Computed properties of NbRuN2 (P3m1)

NbRuN2 was modelled from NbMoN2 (P3m1; itself made from NbN by substitution) by replacing Mo by Ru.

The geometry is from PBEsol (VASP, 520 eV cutoff) under symmetry constraints. Values from the machine-learned potential MACE-MPA-0 follow a separate relaxation.

Computing times, on virtual CPUs of a shared server
Method | k-points | One run
PBEsol (VASP) | 13×13×6 | 64 s on 1 CPU
MACE-MPA-0 | n/a | under 1 s on 1 CPU
One run is the wall time to compute the 4-atom cell from scratch, at fixed geometry with those k-points, plus any analysis of its bands, orbitals and charges, which differs between methods.

A machine-learned potential finds that this structure, once disturbed, distorts and gains at least 32 meV per atom. The density of states is a broadened average over interpolated bands, and can be 20% or more from the value at the Fermi level itself. The Fermi velocity is from interpolated bands, which at times puts it 10 to 20% too low.

Formation energy (eV/atom): PBEsol gives −0.390, MACE-MPA-0 gives −0.263
Volume per atom (Å³): PBEsol gives 12.20, MACE-MPA-0 gives 12.38
Density of states at E_F (states/eV per atom): PBEsol gives 0.40
Mean Fermi velocity (10⁵ m/s): PBEsol gives 5.1

It has no band gap in PBEsol, and the states at the Fermi level are mainly Ru d and Nb d.

At 0 K, MACE-MPA-0 finds almost no stiffness against one strain.

The crystal is trigonal (P3m1). Its primitive cell in extended XYZ format, in Å:
4
Lattice="3.2419 0 0 -1.621 2.8076 0 0 0 5.3628" pbc="T T T"
N 0 1.872 2.202
N 1.621 0.936 4.594
Nb 0 1.872 0.217
Ru 1.621 0.936 2.479